Cubic Mn2Nb2O7 from first principles

The starting structure is that of Cd2Ta2O7 (Fd-3m), with Cd replaced by Mn, and Ta replaced by Nb.

VASP relaxed the atoms and the lattice in PBE+U, with PBE PAW potentials (O, Mn_pv, Nb_pv), a 520 eV cutoff, Gaussian smearing of 0.05 eV, U = 3.9 eV on Mn d and 4×4×4 k-points along the computed cell's own vectors. r2SCAN was run once at that geometry, with no U, from the same starting spins. The spins are collinear and spin–orbit coupling is left out, so no moment has an orbital part. An atom's moment is the part within a sphere round it, so the atoms' moments needn't add up to the cell's. In a test, such moments on V to Ni lay typically 0.2 to 0.4 μB from measured ordered moments. In a test, a search of spin orders like the one below ended with antiparallel spins for three in four known antiferromagnets, and with parallel ones for seven in eight ferromagnets.

Computing times, on virtual CPUs of a shared Intel Xeon server
Method | k-points | Work | Runs | Total CPU time
PBE+U (VASP) | 4×4×4 | 1 cell of 22 atoms, relaxed | 6 | 1.8 h
r2SCAN (VASP) | 4×4×4 | 1 cell of 22 atoms, fixed geometry | 1 | 44 min
A total includes any relaxation, mostly from another method's geometry, and further runs for band edges, spin states, other properties or references, whose cells and meshes can differ.

A machine-learned potential finds that the relaxed structure, once disturbed, distorts and gains about 14 meV per atom or more. The PBE+U formation energy is against the pure elements, each relaxed by the same method but with no U on Mn. It includes the fitted corrections of Wang et al. (2021) that the Materials Project uses: −0.687 eV for each O and −1.668 eV for each Mn. In a test on known compounds, such values lay typically 0.05 eV per atom from measured enthalpies, and over 0.18 in one case of ten. It doesn't show whether the crystal is stable against other compounds.

Net spin moment of the 22-atom cell: PBE+U gives 0.00 μB, r2SCAN gives 0.00 μB
Formation energy: PBE+U gives −2.600 eV/atom
Volume: PBE+U gives 12.80 Å³ per atom

In PBE+U the state given has antiparallel spins that cancel, and a gap at the computed k-points. Its spins started with sizes of 5 μB on Mn. The crystal was first relaxed from a start with parallel spins, and two other patterns of signs were then tried at that geometry. The lower lay 2 meV per atom of Mn below the first state, so it was relaxed in its turn and is the one given. The first had parallel spins, with a net moment of 20.00 μB for this cell. So small a difference leaves the true order open. The relaxation kept the symmetry of the atoms and their starting spins. Any distortions of under 0.02 Å were then averaged out.

The crystal is cubic (Fd-3m). Its 22-atom cell in extended XYZ format, in Å:
22
Lattice="0 5.202 5.202 5.202 0 5.202 5.202 5.202 0" pbc="T T T"
O 2.601 2.601 0.544
O 5.202 5.202 8.346
O 2.601 4.658 2.601
O 0.544 2.601 2.601
O 4.658 2.601 2.601
O 2.601 0.544 2.601
O 5.202 8.346 5.202
O 5.202 2.057 5.202
O 7.803 7.803 7.803
O 5.202 5.202 5.202
O 2.601 2.601 4.658
O 8.346 5.202 5.202
O 2.057 5.202 5.202
O 5.202 5.202 2.057
Mn 6.502 6.502 6.502
Mn 6.502 3.901 3.901
Mn 3.901 3.901 6.502
Mn 3.901 6.502 3.901
Nb 1.3 1.3 1.3
Nb 1.3 3.901 3.901
Nb 3.901 3.901 1.3
Nb 3.901 1.3 3.901

Spin moments in μB, in the same order of atoms:
PBE+U: 0.00 0.00 0.00 −0.01 0.01 0.00 0.00 0.00 0.00 0.00 0.00 0.01 −0.01 0.00 4.67 4.67 −4.67 −4.67 −0.01 −0.01 0.01 0.01
r2SCAN: 0.00 0.00 0.00 −0.02 0.02 0.00 0.00 0.00 0.00 0.00 0.00 0.02 −0.02 0.00 4.60 4.60 −4.60 −4.60 −0.02 −0.02 0.02 0.02